Tetragonal CaCu2SiAs from first principles

CaCu2SiAs was modelled from CaPd2SiAs (I4mm) by replacing Pd by Cu.

How was it computed?
The geometry is from r2SCAN (our DFT code, 500 eV cutoff) under symmetry constraints. Values from the hybrid HSE06 (our DFT code) follow a separate relaxation.

Computing times, on virtual CPUs of a shared AMD EPYC server
Method | k-points | One run
r2SCAN (our DFT code) | 9×9×9 | 49 s on 1 CPU
r2SCAN+rVV10 (VASP) | 9×9×9 | not given
TM (VASP) | 9×9×9 | not given
HSE06 (our DFT code) | 7×7×7 | 52 s on 4 CPUs
One run is the wall time to compute the 5-atom cell from scratch, at fixed geometry with those k-points, plus any analysis of its bands, orbitals and charges, which differs between methods.

The plasma energy is the unscreened one, from the bands' slopes on the Fermi surface, which was sampled on a fine grid of its own, and not on the k-mesh. It is not the plasmon's energy, which is shifted by transitions between bands. Among metals that have been measured, Drude fits to optical data mostly come within 10% of such values for simple and noble metals. They are up to about 40% lower for transition metals and their compounds, and lower still for strongly correlated ones. The mean over directions is a root mean square. The resistivity is only the part that phonons cause in a perfect, ordered crystal, by the Boltzmann equation with harmonic phonons and no thermal expansion. In tests, half of 74 compounds measured 1.1 to 2 times r2SCAN's value, or 1.2 to 2.1 times PBEsol's, in part from their defects. A quarter measured more, carbides often several times as much, and a few about a third less than was computed. The mean over directions is the inverse of the mean conductivity, and is near a polycrystal's value. HSE06 tends to make a metal's bands too wide and its moments too large, so a GGA is often nearer to measurement.

Where are the atoms?
The crystal is tetragonal (I4mm). Its primitive cell in extended XYZ format, in Å:
5
Lattice="-4.0553 0 0 0 4.0553 0 2.0276 -2.0276 -5.0798" pbc="T T T"
Si 0 0 -3.798
Ca -2.028 2.028 -5.073
As -2.028 2.028 -1.122
Cu -2.028 0 -2.601
Cu 0 2.028 -2.601

What does the calculation predict?
Property | r2SCAN | HSE06
Formation energy (eV/atom) | −0.544 | −0.523
Volume per atom (Å³) | 16.71 | 16.97
Resistivity from phonons at 300 K (mean over directions), in μΩ cm | 12.8 | n/a
Drude plasma energy (mean over directions), in eV | 4.65 | n/a

It has no band gap in r2SCAN. It has none in HSE06 either.

What is known of its stability?
At 0 K, r2SCAN finds no imaginary vibration in a supercell of 320 atoms.